Sr2Mg2MnF10 (C2/m)

The starting structure is that of Ba2Mg2MnF10 (C2/m), with Ba replaced by Sr.

VASP relaxed the atoms and the lattice in PBE+U, with PBE PAW potentials (F, Mg, Mn_pv, Sr_sv), a 520 eV cutoff, Gaussian smearing of 0.05 eV, U = 3.9 eV on Mn d and 4×4×3 k-points along the computed cell's own vectors. r2SCAN was run once at that geometry, with no U, from the same starting spins. The spins are collinear and spin–orbit coupling is left out, so no moment has an orbital part. An atom's moment is the part within a sphere round it, so the atoms' moments needn't add up to the cell's. In a test, such moments on V to Ni lay typically 0.2 to 0.4 μB from measured ordered moments. In a test, a search of spin orders like the one below ended with antiparallel spins for three in four known antiferromagnets, and with parallel ones for seven in eight ferromagnets.

Computing times, on virtual CPUs of a shared Intel Xeon server
Method | k-points | Work | Runs | Total CPU time
PBE+U (VASP) | 4×4×3 | 1 cell of 30 atoms, relaxed | 5 | 6.1 h
r2SCAN (VASP) | 4×4×3 | 1 cell of 30 atoms, fixed geometry | 1 | 3.2 h
A total includes any relaxation, mostly from another method's geometry, and further runs for band edges, spin states, other properties or references, whose cells and meshes can differ.

A machine-learned potential finds that the relaxed structure, once disturbed, distorts and gains about 13 meV per atom or more. The PBE+U formation energy is against the pure elements, each relaxed by the same method but with no U on Mn. It includes the fitted corrections of Wang et al. (2021) that the Materials Project uses: −0.462 eV for each F and −1.668 eV for each Mn. In a test on known compounds, such values lay typically 0.05 eV per atom from measured enthalpies, and over 0.18 in one case of ten. It doesn't show whether the crystal is stable against other compounds.

Property | Method and value
Net spin moment of the 30-atom cell | PBE+U gives 0.00 μB, r2SCAN gives 0.00 μB
Formation energy | PBE+U gives −3.774 eV/atom
Volume | PBE+U gives 13.32 Å³ per atom

In PBE+U the state given has antiparallel spins that cancel, and a gap at the computed k-points. Its spins started with sizes of 5 μB on Mn. The crystal was first relaxed from a start with parallel spins, and one other pattern of signs was then tried at that geometry. That lay 3 meV per atom of Mn below the first state, so it was relaxed in its turn and is the one given. The first had parallel spins, with a net moment of 10.00 μB for this cell. So small a difference leaves the true order open. The relaxation kept the symmetry of the atoms and their starting spins. Any distortions of under 0.02 Å were then averaged out.

The crystal is monoclinic (C2/m). Its 30-atom cell in extended XYZ format, in Å:
30
Lattice="9.1091 -2.9584 0.1301 9.1091 2.9584 0.1301 -2.7292 0 7.3778" pbc="T T T"
F 11.067 1.424 0.494
F 4.422 -1.424 7.144
F 4.422 1.424 7.144
F 11.067 -1.424 0.494
F 8.724 0 1.44
F 6.765 0 6.198
F -0.222 0 1.269
F 15.711 0 6.369
F 4.555 -1.479 0.065
F 4.555 1.479 0.065
F 0.489 0 5.567
F 15 0 2.072
F 7.745 1.482 3.819
F 7.745 -1.482 3.819
F 10.676 1.451 3.708
F 4.813 -1.451 3.93
F 4.813 1.451 3.93
F 10.676 -1.451 3.708
F 3.631 0 2.087
F 11.858 0 5.551
Mg 9.109 1.432 0.13
Mg 9.109 -1.432 0.13
Mg 3.199 0 0.2
Mg 12.29 0 7.438
Mn 0.175 0 3.309
Mn 15.314 0 4.329
Sr 3.241 0 5.167
Sr 12.248 0 2.471
Sr 6.193 0 2.228
Sr 9.296 0 5.41

Spin moments in μB, in the same order of atoms:
PBE+U: 0.00 0.00 0.00 0.00 0.00 0.00 0.02 −0.02 0.00 0.00 0.02 −0.02 0.00 0.00 0.02 −0.02 −0.02 0.02 0.00 0.00 0.00 0.00 0.00 0.00 4.67 −4.67 0.00 0.00 0.00 0.00
r2SCAN: 0.00 0.00 0.00 0.00 0.00 0.00 0.03 −0.03 0.00 0.00 0.02 −0.02 0.00 0.00 0.04 −0.04 −0.04 0.04 0.00 0.00 0.00 0.00 0.00 0.00 4.61 −4.61 0.00 0.00 0.00 0.00